Crystal record: Mg2Cd2BeSe5 (Imm2)

This crystal was derived from Mg2Cd2HgTe5 (Imm2; itself made from CdTe by substitution) by replacing Te by Se, then replacing Hg by Be.

We optimised the atoms and lattice with plane-wave r2SCAN, keeping the symmetry. For comparison we relaxed it with the hybrid HSE06 and PBEsol.

Computing times, on virtual CPUs of a shared AMD EPYC server
Method | k-points | One run
r2SCAN | 6×6×6 | 2.3 min on 1 CPU
PBEsol | 6×6×6 | 1.7 min on 1 CPU
HSE06 | 4×4×4 | 2.2 min on 4 CPUs
One run is the wall time to compute the 10-atom cell from scratch, at fixed geometry with those k-points, plus any analysis of its bands, orbitals and charges, which differs between methods. Semilocal runs correct the energies, forces and stresses of HSE06 for a coarse k-mesh, and a single run's time leaves them out.

The HSE06 k-mesh is coarse, which can put its gap about 0.05 eV off.

The crystal is orthorhombic (Imm2). Its primitive cell in POSCAR format:
Mg2Cd2BeSe5
1.0
0 0 4.1102
-5.8555 0 0
-2.9278 -10.4647 -2.0551
Mg Cd Se Be
2 2 5 1
Direct
0.5909 0.4048 0.1817
0.4091 0.5866 0.8183
0.1932 0.8059 0.3864
0.8068 0.1923 0.6136
0.6967 0.0826 0.3933
0.086 0.6732 0.172
0.5 0.196 0
0.914 0.8452 0.828
0.3033 0.4759 0.6067
0 0.9873 0

Mg has 4 Se at 2.55 to 2.59 Å; Be has 4 Se at 2.24 to 2.39 Å; Cd has 4 Se at 2.63 to 2.65 Å.

Property | Method and value
Band gap (eV) | r2SCAN gives 2.00, HSE06 gives 2.41, PBEsol gives 1.38
Formation energy (eV/atom) | r2SCAN gives −1.037, HSE06 gives −1.014, PBEsol gives −0.834
Volume per atom (Å³) | r2SCAN gives 25.19, HSE06 gives 25.22, PBEsol gives 24.76
Mean static permittivity | r2SCAN gives 8.6, PBEsol gives 9.1
Bulk modulus (GPa) | HSE06 gives 53, PBEsol gives 53
Harmonic-mean electron mass (m_e) | r2SCAN gives 0.185, HSE06 gives 0.180, PBEsol gives 0.147

In r2SCAN the gap is nearly direct; the valence edge is mainly Se p; the conduction edge is mainly Cd s and Se s.

At 0 K, r2SCAN finds no imaginary vibration at the zone centre.